Computed properties of InPtAgGa (F-43m)

This crystal was built from MgPtAgGa (F-43m; itself made from MgPtZn2 by substitution) by replacing Mg by In.

How was it computed?
We optimised the atoms and lattice with plane-wave PBEsol in Quantum ESPRESSO, keeping the symmetry. For comparison we relaxed it with the machine-learned potential MACE-MPA-0 and rev-vdW-DF2 (VASP).

Computing times, on virtual CPUs of a shared server
Method | k-points | One run
PBEsol (Quantum ESPRESSO) | 10×10×10 | 1.8 min on 2 CPUs
rev-vdW-DF2 (VASP) | 10×10×10 | not given
r2SCAN (VASP) | 10×10×10 | not given
MACE-MPA-0 | n/a | under 1 s on 1 CPU
One run is the wall time to compute the 4-atom cell from scratch, at fixed geometry with those k-points, plus any analysis of its bands, orbitals and charges, which differs between methods.

A machine-learned potential finds that this structure, once disturbed, distorts and gains at least 186 meV per atom. The density of states is a broadened average over interpolated bands, and can be 20% or more from the value at the Fermi level itself. The orbitals' densities at the program's own Fermi level add up to more than the PBEsol density of states. Two such values in three are over 10% too low, and some by half. The Fermi velocity is from interpolated bands, which at times puts it 10 to 20% too low.

Where are the atoms?
The crystal is cubic, F-43m (No. 216), with a = 6.510 Å. Its sites are In 4b (0, 0, 1/2); Ga 4c (1/4, 1/4, 1/4); Ag 4d (1/4, 1/4, 3/4); Pt 4a (0, 0, 0).

What is known of its stability?
At 0 K, MACE-MPA-0 finds it unstable against strain.

What does the calculation predict?
Property | PBEsol | MACE-MPA-0 | rev-vdW-DF2
Formation energy (eV/atom) | −0.066 | −0.052 | −0.048
Volume per atom (Å³) | 17.24 | 18.31 | 17.94
Density of states at E_F (states/eV per atom) | 0.28 | n/a | 0.24
Mean Fermi velocity (10⁵ m/s) | 7.8 | n/a | 8.9

It has no band gap in PBEsol.